Relaxed structures: CaTiO3

In CaTiO3, every Ca atom was replaced by Mg or Sr. Each began in the structure of CaTiO3, and the atoms and the lattice relaxed within its symmetry.

CaTiO3 (Pnma), relaxed in vdW-DF2 (VASP):
{"group": "Pnma", "cell": {"a": 5.577, "b": 7.779, "c": 5.466}, "sites": [["Ca", "4c", 0.0445, 0.25, 0.4907], ["O", "4c", 0.0213, 0.75, 0.0807], ["O", "8d", 0.2087, 0.5423, 0.7077], ["Ti", "4a", 0, 0, 0]]}

MgTiO3 (Pnma), unstable to distortion according to a learned potential, relaxed in vdW-DF2 (VASP):
{"group": "Pnma", "cell": {"a": 5.348, "b": 7.577, "c": 5.156}, "sites": [["Mg", "4c", 0.0515, 0.25, 0.4936], ["O", "4c", 0.0611, 0.75, 0.1248], ["O", "8d", 0.1854, 0.566, 0.6804], ["Ti", "4a", 0, 0, 0]]}

SrTiO3 (Imma), relaxed in vdW-DF2 (VASP):
{"group": "Imma", "cell": {"a": 5.643, "b": 7.97, "c": 5.658}, "sites": [["O", "4e", 0, 0.25, 0.9675], ["O", "8g", 0.25, 0.0165, 0.25], ["Sr", "4e", 0, 0.25, 0.4993], ["Ti", "4a", 0, 0, 0]]}

SrTiO3 (Imma), relaxed in LDA (VASP):
{"group": "Imma", "cell": {"a": 5.457, "b": 7.706, "c": 5.479}, "sites": [["O", "4e", 0, 0.25, 0.9632], ["O", "8g", 0.25, 0.0188, 0.25], ["Sr", "4e", 0, 0.25, 0.499], ["Ti", "4a", 0, 0, 0]]}

SrTiO3 (Imma), relaxed in HSE06 (our DFT code):
{"group": "Imma", "cell": {"a": 5.507, "b": 7.785, "c": 5.51}, "sites": [["O", "4e", 0, 0.25, 0.9849], ["O", "8g", 0.25, 0.0076, 0.25], ["Sr", "4e", 0, 0.25, 0.4999], ["Ti", "4a", 0, 0, 0]]}

SrTiO3 (Pnma), held on the lattice of CaTiO3, relaxed in r2SCAN (our DFT code):
{"group": "Pnma", "cell": {"a": 5.451, "b": 7.624, "c": 5.362}, "sites": [["O", "4c", 0.0001, 0.75, 0.0303], ["O", "8d", 0.2485, 0.5156, 0.7485], ["Sr", "4c", 0.0004, 0.25, 0.4986], ["Ti", "4a", 0, 0, 0]]}

SrTiO3 (Pnma), held on the lattice of CaTiO3, relaxed in PBEsol (our DFT code):
{"group": "Pnma", "cell": {"a": 5.437, "b": 7.592, "c": 5.336}, "sites": [["O", "4c", 0.0006, 0.75, 0.0382], ["O", "8d", 0.2457, 0.5199, 0.7457], ["Sr", "4c", 0.0026, 0.25, 0.4977], ["Ti", "4a", 0, 0, 0]]}

SrTiO3 (Pnma), held on the lattice of CaTiO3, relaxed in vdW-DF2 (VASP):
{"group": "Pnma", "cell": {"a": 5.577, "b": 7.779, "c": 5.466}, "sites": [["O", "4c", 0.0001, 0.75, 0.0343], ["O", "8d", 0.2493, 0.5177, 0.7493], ["Sr", "4c", 0.0004, 0.25, 0.498], ["Ti", "4a", 0, 0, 0]]}

SrTiO3 (Pnma), held on the lattice of CaTiO3, relaxed in r2SCAN+rVV10 (our DFT code):
{"group": "Pnma", "cell": {"a": 5.437, "b": 7.606, "c": 5.349}, "sites": [["O", "4c", 0, 0.75, 0.031], ["O", "8d", 0.2493, 0.516, 0.7493], ["Sr", "4c", 0.0002, 0.25, 0.4986], ["Ti", "4a", 0, 0, 0]]}

SrTiO3 (Pnma), held on the lattice of CaTiO3, relaxed in HSE06 (our DFT code):
{"group": "Pnma", "cell": {"a": 5.435, "b": 7.61, "c": 5.355}, "sites": [["O", "4c", 0, 0.75, 0.0272], ["O", "8d", 0.2497, 0.5139, 0.7497], ["Sr", "4c", 0.0001, 0.25, 0.4989], ["Ti", "4a", 0, 0, 0]]}
